Crystal record: NiCu2Zn3 (P-3m1)

The starting structure is a calculated one from the Alexandria database (agm005712931).

Method
The geometry is from r2SCAN (our DFT code, 500 eV cutoff) under symmetry constraints. Single-point runs followed with the hybrid HSE06 (our DFT code). Values from PBEsol (our DFT code) and the machine-learned potential PET-OMat-S follow a separate relaxation.

Computing times, on virtual CPUs of a shared AMD EPYC server
Method | k-points | One run
r2SCAN (our DFT code) | 8×8×3 | 42 s on 1 CPU
r2SCAN (VASP) | 8×8×3 | not given
PBEsol (our DFT code) | 8×8×3 | 24 s on 1 CPU
r2SCAN+rVV10 (our DFT code) | 8×8×3 | 28 s on 1 CPU
HSE06 (our DFT code) | 8×8×3 | 50 s on 6 CPUs
PET-OMat-S | n/a | under 1 s on 1 CPU
One run is the wall time to compute the 12-atom cell from scratch, at fixed geometry with those k-points, plus any analysis of its bands, orbitals and charges, which differs between methods.

The properties listed below are for a state with no moment on Ni. HSE06 tends to make a metal's bands too wide and its moments too large, so a GGA is often nearer to measurement. The density of states is a broadened average over interpolated bands, and can be 20% or more from the value at the Fermi level itself.

Structure
The crystal is trigonal (P-3m1). Its primitive cell in POSCAR format:
NiCu2Zn3
1.0
2.051 -3.5525 0
2.051 3.5525 0
0 0 9.9992
Ni Cu Zn
2 4 6
Direct
0.6667 0.3333 0.1655
0.3333 0.6667 0.8345
0 0 0
0 0 0.5
0.6667 0.3333 0.6683
0.3333 0.6667 0.3317
0 0 0.2472
0 0 0.7528
0.6667 0.3333 0.4143
0.3333 0.6667 0.5857
0.6667 0.3333 0.9168
0.3333 0.6667 0.0832

Properties
Formation energy (eV/atom): r2SCAN gives −0.143, PBEsol gives −0.148, PET-OMat-S gives −0.139
Volume per atom (Å³): r2SCAN gives 12.14, PBEsol gives 12.02, PET-OMat-S gives 12.63
Bulk modulus (GPa): PET-OMat-S gives 123
Density of states within 0.4 eV of E_F (states/eV per atom): r2SCAN gives 0.35, HSE06 gives 0.28, PBEsol gives 0.36
Highest phonon at Γ (cm⁻¹): PBEsol gives 229, PET-OMat-S gives 212

It has no band gap in r2SCAN. It has none in HSE06 either.

Stability
At 0 K, PET-OMat-S finds no imaginary vibration in a supercell of 48 atoms.